Cs2LiGaH5F (Cm)

This crystal was modelled from Cs2LiGaF6 (P-3m1) by replacing 83.3% of the F by H in an ordered pattern.

Method
Structure relaxed by PBEsol in our DFT code. Relaxed separately: the machine-learned potential PET-MAD-S 1.6 and LDA (GPAW).

Computing times, on virtual CPUs of a shared Intel Xeon (Granite Rapids) server
Method | k-points | One run
PBEsol (our DFT code) | 5×5×5 | 57 s on 1 CPU
LDA (GPAW) | 5×5×5 | not given
PET-MAD-S 1.6 | n/a | under 1 s on 1 CPU
One run is the wall time to compute the 10-atom cell from scratch, at fixed geometry with those k-points, plus any analysis of its bands, orbitals and charges, which differs between methods.

A machine-learned potential finds that this structure, once disturbed, distorts and gains at least 16 meV per atom.

Structure
The crystal is monoclinic (Cm). Its primitive cell in extended XYZ format, in Å:
10
Lattice="6.1944 -0.0593 0.0013 -3.1485 5.3348 -0.0013 0.0019 -0.0011 4.8985" pbc="T T T"
Li 5.888 0.118 2.299
H 1.142 0.724 1.012
H 2.99 3.924 1.012
H -1.695 4.496 3.833
H 0.099 1.336 3.816
H 1.939 4.522 3.816
F 4.568 0.88 1.375
Ga -2.893 5.187 4.728
Cs 3.184 1.679 3.792
Cs 0.018 3.506 1.259

Stability
At 0 K, PBEsol finds no imaginary vibration at the zone centre, though PET-MAD-S 1.6 finds it unstable, with imaginary vibration at the zone centre (down to 214i cm⁻¹).

Properties
Property | Method and value
Band gap (eV) | PBEsol gives 1.72, LDA gives 1.82
Formation energy (eV/atom) | PBEsol gives −0.694, PET-MAD-S 1.6 gives −0.735, LDA gives −0.790
Volume per atom (Å³) | PBEsol gives 16.10, PET-MAD-S 1.6 gives 17.49, LDA gives 14.88
Mean static permittivity | PBEsol gives 8.8
Bulk modulus (GPa) | PBEsol gives 15

In PBEsol the gap is nearly direct; the valence edge is mainly H s; the conduction edge is mainly Cs s and Ga s.